Relaxed structures: Ru2PdNiGe4

In Ru2PdNiGe4, a fraction x of the Ge atoms was replaced by Si. Every composition used one cell of 16 atoms with 8 of these sites, and the atoms and the lattice relaxed.

Ru2PdNiGe4 (Pm), relaxed in r2SCAN:
{"group": "Pm", "cell": {"a": 5.669, "b": 3.207, "c": 6.508, "beta": 90.09}, "sites": [["Ge", "1a", 0.3174, 0, 0.946], ["Ge", "1a", 0.8001, 0, 0.5572], ["Ge", "1b", 0.1927, 0.5, 0.4274], ["Ge", "1b", 0.6923, 0.5, 0.0641], ["Ni", "1a", 0.9967, 0, 0.2087], ["Pd", "1b", 0.004, 0.5, 0.8018], ["Ru", "1a", 0.4963, 0, 0.2968], ["Ru", "1b", 0.5006, 0.5, 0.698]]}

Ru2PdNiGe4 (Pm), relaxed in PBEsol:
{"group": "Pm", "cell": {"a": 5.765, "b": 3.131, "c": 6.416, "beta": 90.05}, "sites": [["Ge", "1a", 0.3169, 0, 0.9481], ["Ge", "1a", 0.8038, 0, 0.555], ["Ge", "1b", 0.1894, 0.5, 0.4285], ["Ge", "1b", 0.693, 0.5, 0.0641], ["Ni", "1a", 0.9956, 0, 0.1997], ["Pd", "1b", 0.0053, 0.5, 0.8071], ["Ru", "1a", 0.4943, 0, 0.3027], ["Ru", "1b", 0.5017, 0.5, 0.6948]]}

Ru2PdNiGe4 (Pm), relaxed in HSE06:
{"group": "Pm", "cell": {"a": 5.659, "b": 3.165, "c": 6.523, "beta": 90.1}, "sites": [["Ge", "1a", 0.3178, 0, 0.947], ["Ge", "1a", 0.798, 0, 0.5561], ["Ge", "1b", 0.1949, 0.5, 0.4291], ["Ge", "1b", 0.6917, 0.5, 0.0623], ["Ni", "1a", 0.9976, 0, 0.2091], ["Pd", "1b", 0.003, 0.5, 0.8015], ["Ru", "1a", 0.4973, 0, 0.2953], ["Ru", "1b", 0.4998, 0.5, 0.6996]]}

Ru2PdNiGe4 (Pm), relaxed in HSE12:
{"group": "Pm", "cell": {"a": 5.648, "b": 3.153, "c": 6.517, "beta": 90.12}, "sites": [["Ge", "1a", 0.195, 0, 0.4293], ["Ge", "1a", 0.6915, 0, 0.062], ["Ge", "1b", 0.318, 0.5, 0.9471], ["Ge", "1b", 0.7978, 0.5, 0.5559], ["Ni", "1b", 0.9978, 0.5, 0.2095], ["Pd", "1a", 0.0027, 0, 0.8016], ["Ru", "1a", 0.4997, 0, 0.6999], ["Ru", "1b", 0.4975, 0.5, 0.2948]]}

Ru2PdNiSiGe3 (Cm), relaxed in PBEsol:
{"group": "Cm", "cell": {"a": 11.389, "b": 6.236, "c": 8.541, "beta": 131.61}, "sites": [["Ge", "2a", 0.1259, 0, 0.4434], ["Ge", "2a", 0.1804, 0, 0.0508], ["Ge", "4b", 0.3142, 0.2491, 0.937], ["Ge", "4b", 0.3786, 0.2507, 0.5708], ["Ni", "2a", 0.3915, 0.5, 0.7942], ["Ni", "2a", 0.4053, 0, 0.8074], ["Pd", "4b", 0.1013, 0.2648, 0.1952], ["Ru", "2a", 0.0952, 0, 0.6962], ["Ru", "2a", 0.0967, 0.5, 0.6984], ["Ru", "4b", 0.4031, 0.2498, 0.303], ["Si", "2a", 0.1204, 0.5, 0.4447], ["Si", "2a", 0.1902, 0.5, 0.0529]]}

Ru2PdNiSiGe3 (Cm), relaxed in HSE06:
{"group": "Cm", "cell": {"a": 11.239, "b": 6.284, "c": 8.547, "beta": 130.85}, "sites": [["Ge", "2a", 0.319, 0.5, 0.9485], ["Ge", "2a", 0.3772, 0.5, 0.5577], ["Ge", "4b", 0.1194, 0.2499, 0.4297], ["Ge", "4b", 0.1857, 0.2506, 0.0617], ["Ni", "2a", 0.0978, 0.5, 0.1993], ["Ni", "2a", 0.111, 0, 0.2135], ["Pd", "4b", 0.3976, 0.2355, 0.8003], ["Ru", "2a", 0.3991, 0, 0.2961], ["Ru", "2a", 0.4007, 0.5, 0.2977], ["Ru", "4b", 0.0997, 0.2509, 0.7009], ["Si", "2a", 0.3078, 0, 0.9456], ["Si", "2a", 0.3827, 0, 0.5565]]}

Ru4Pd2Ni2Si5Ge3 (Cm), relaxed in PBEsol:
{"group": "Cm", "cell": {"a": 11.262, "b": 6.143, "c": 8.464, "beta": 131.51}, "sites": [["Ge", "2a", 0.373, 0, 0.4278], ["Ge", "2a", 0.432, 0, 0.0608], ["Ge", "2a", 0.4404, 0.5, 0.0636], ["Ni", "4b", 0.3518, 0.262, 0.2019], ["Pd", "2a", 0.1442, 0, 0.8001], ["Pd", "2a", 0.149, 0.5, 0.8052], ["Ru", "2a", 0.3455, 0, 0.6962], ["Ru", "2a", 0.3467, 0.5, 0.6954], ["Ru", "4b", 0.1571, 0.2592, 0.3045], ["Si", "2a", 0.3746, 0.5, 0.4349], ["Si", "4b", 0.0636, 0.2523, 0.9489], ["Si", "4b", 0.1248, 0.2499, 0.5526]]}

Ru4Pd2Ni2Si5Ge3 (Cm), relaxed in HSE06:
{"group": "Cm", "cell": {"a": 11.135, "b": 6.187, "c": 8.459, "beta": 130.89}, "sites": [["Ge", "2a", 0.3724, 0, 0.4298], ["Ge", "2a", 0.4327, 0, 0.0603], ["Ge", "2a", 0.4394, 0.5, 0.0619], ["Ni", "4b", 0.3548, 0.2604, 0.2086], ["Pd", "2a", 0.1434, 0, 0.7957], ["Pd", "2a", 0.1482, 0.5, 0.8018], ["Ru", "2a", 0.3483, 0, 0.7004], ["Ru", "2a", 0.3488, 0.5, 0.6982], ["Ru", "4b", 0.1534, 0.2568, 0.2993], ["Si", "2a", 0.3712, 0.5, 0.4335], ["Si", "4b", 0.0618, 0.2516, 0.9472], ["Si", "4b", 0.1277, 0.2496, 0.5541]]}

Ru4Pd2Ni2Si5Ge3 (Cm), relaxed in HSE12:
{"group": "Cm", "cell": {"a": 11.115, "b": 6.164, "c": 8.447, "beta": 130.85}, "sites": [["Ge", "2a", 0.3726, 0, 0.4303], ["Ge", "2a", 0.4329, 0, 0.0602], ["Ge", "2a", 0.439, 0.5, 0.0614], ["Ni", "4b", 0.355, 0.26, 0.209], ["Pd", "2a", 0.1437, 0, 0.7958], ["Pd", "2a", 0.1483, 0.5, 0.8017], ["Ru", "2a", 0.3487, 0, 0.7009], ["Ru", "2a", 0.3489, 0.5, 0.6984], ["Ru", "4b", 0.153, 0.2561, 0.2988], ["Si", "2a", 0.3709, 0.5, 0.4333], ["Si", "4b", 0.0617, 0.2514, 0.9472], ["Si", "4b", 0.1277, 0.2494, 0.5539]]}

Ru4Pd2Ni2Si7Ge (Cm), relaxed in PBEsol:
{"group": "Cm", "cell": {"a": 11.184, "b": 6.071, "c": 8.429, "beta": 131.55}, "sites": [["Ge", "2a", 0.4359, 0.5, 0.0626], ["Ni", "4b", 0.3536, 0.2415, 0.204], ["Pd", "2a", 0.1452, 0.5, 0.8019], ["Pd", "2a", 0.152, 0, 0.8085], ["Ru", "2a", 0.3456, 0, 0.6967], ["Ru", "2a", 0.3461, 0.5, 0.6934], ["Ru", "4b", 0.1564, 0.2577, 0.303], ["Si", "2a", 0.3714, 0, 0.4322], ["Si", "2a", 0.3761, 0.5, 0.4327], ["Si", "2a", 0.438, 0, 0.0582], ["Si", "4b", 0.0634, 0.25, 0.9499], ["Si", "4b", 0.1214, 0.2516, 0.5501]]}

Ru4Pd2Ni2Si7Ge (Cm), relaxed in HSE06:
{"group": "Cm", "cell": {"a": 11.059, "b": 6.114, "c": 8.423, "beta": 130.98}, "sites": [["Ge", "2a", 0.4349, 0.5, 0.0603], ["Ni", "4b", 0.3562, 0.2431, 0.2107], ["Pd", "2a", 0.1443, 0.5, 0.7974], ["Pd", "2a", 0.1522, 0, 0.8068], ["Ru", "2a", 0.3482, 0, 0.6997], ["Ru", "2a", 0.3484, 0.5, 0.6966], ["Ru", "4b", 0.1526, 0.2552, 0.2976], ["Si", "2a", 0.3701, 0, 0.4326], ["Si", "2a", 0.3733, 0.5, 0.4327], ["Si", "2a", 0.4398, 0, 0.0583], ["Si", "4b", 0.0614, 0.2499, 0.9478], ["Si", "4b", 0.1241, 0.2502, 0.5516]]}

Ru2PdNiSi4 (Pm), relaxed in r2SCAN:
{"group": "Pm", "cell": {"a": 5.547, "b": 3.053, "c": 6.329, "beta": 90.08}, "sites": [["Ni", "1a", 0.9955, 0, 0.7942], ["Pd", "1b", 0.0048, 0.5, 0.1915], ["Ru", "1a", 0.4945, 0, 0.702], ["Ru", "1b", 0.5036, 0.5, 0.303], ["Si", "1a", 0.3264, 0, 0.051], ["Si", "1a", 0.8088, 0, 0.449], ["Si", "1b", 0.1857, 0.5, 0.5681], ["Si", "1b", 0.6808, 0.5, 0.9412]]}

Ru2PdNiSi4 (Pm), relaxed in PBEsol:
{"group": "Pm", "cell": {"a": 5.572, "b": 3.017, "c": 6.291, "beta": 90.05}, "sites": [["Ni", "1a", 0.9944, 0, 0.798], ["Pd", "1b", 0.0057, 0.5, 0.1905], ["Ru", "1a", 0.4935, 0, 0.6995], ["Ru", "1b", 0.5042, 0.5, 0.3039], ["Si", "1a", 0.3245, 0, 0.0495], ["Si", "1a", 0.8094, 0, 0.4499], ["Si", "1b", 0.1851, 0.5, 0.5677], ["Si", "1b", 0.6832, 0.5, 0.941]]}

Ru2PdNiSi4 (Pm), relaxed in HSE06:
{"group": "Pm", "cell": {"a": 5.511, "b": 3.038, "c": 6.337, "beta": 90.06}, "sites": [["Ni", "1a", 0.9967, 0, 0.7917], ["Pd", "1b", 0.0035, 0.5, 0.193], ["Ru", "1a", 0.496, 0, 0.7048], ["Ru", "1b", 0.5023, 0.5, 0.301], ["Si", "1a", 0.3264, 0, 0.0514], ["Si", "1a", 0.8055, 0, 0.4486], ["Si", "1b", 0.1892, 0.5, 0.5675], ["Si", "1b", 0.6805, 0.5, 0.9421]]}

Ru2PdNiSi4 (Pm), relaxed in HSE12:
{"group": "Pm", "cell": {"a": 5.5, "b": 3.03, "c": 6.331, "beta": 90.05}, "sites": [["Ni", "1a", 0.997, 0, 0.7911], ["Pd", "1b", 0.0032, 0.5, 0.1929], ["Ru", "1a", 0.4962, 0, 0.7054], ["Ru", "1b", 0.5021, 0.5, 0.3007], ["Si", "1a", 0.3266, 0, 0.0516], ["Si", "1a", 0.805, 0, 0.4486], ["Si", "1b", 0.1896, 0.5, 0.5674], ["Si", "1b", 0.6803, 0.5, 0.9423]]}
